Crystal record: MgTm4Ni (F-43m)

The starting structure is Materials Project mp-1208029.

Method
VASP relaxed the atoms and the lattice in PBE, with PBE PAW potentials (Mg, Ni_pv, Tm_3), a 520 eV cutoff, Gaussian smearing of 0.1 eV and 4×4×4 k-points along the computed cell's own vectors. The spins are collinear and spin–orbit coupling is left out, so no moment has an orbital part. An atom's moment is the part within a sphere round it, so the atoms' moments needn't add up to the cell's.

Computing times, on virtual CPUs of a shared Intel Xeon server
Method | k-points | Work | Runs | Total CPU time
PBE (VASP) | 4×4×4 | 1 cell of 24 atoms, relaxed | 4 | 6.2 h
A total includes any relaxation, mostly from another method's geometry, and further runs for band edges, spin states, other properties or references, whose cells and meshes can differ.

The 4f electrons of Tm are frozen in the core, as in Tm³⁺, so no computed moment includes theirs. By Hund's rules the free ion has 7 μB, from spin and orbit together, and a crystal's field can lower that. The PBE formation energy is against the pure elements, each relaxed by the same method, and has no fitted corrections. In a test on known compounds, such values lay typically 0.05 eV per atom from measured enthalpies, and over 0.18 in one case of ten. It doesn't show whether the crystal is stable against other compounds.

Results
Net spin moment of the 24-atom cell, without the 4f electrons of Tm: PBE gives 0.00 μB
Formation energy: PBE gives −0.218 eV/atom
Volume: PBE gives 25.14 Å³ per atom

In PBE the state given has no atom with a moment of 0.1 μB or more, and no gap or one of under 0.1 eV. Its spins started with sizes of 1.5 μB on Ni. The crystal was first relaxed from a start with parallel spins, and two other patterns of signs were then tried at that geometry. Both ended with much the same moments as the first. An order that wasn't tried may lie lower. The relaxation kept the symmetry of the atoms and their starting spins. Any distortions of under 0.02 Å were then averaged out.

Structure
The crystal is cubic, F-43m (No. 216), with a = 13.414 Å. These and the sites are of the conventional cell, and the computed one has 24 atoms.

Element | Site | Position | Spin moment in PBE, without the 4f electrons of Tm (μB)
Mg | 16e | 0.1704, 0.1704, 0.1704 | 0.00
Ni | 16e | 0.1083, 0.1083, 0.6083 | 0.00
Tm | 16e | 0.0959, 0.0959, 0.4041 | 0.00
Tm | 24g | 0.0625, 1/4, 3/4 | 0.00
Tm | 24f | 0, 0, 0.1851 | 0.00

Experiment
The measured lattice constant a is 13.429 Å (Tuncel et al., 2009; the middle of 3 reports), while PBE gives 13.414 Å.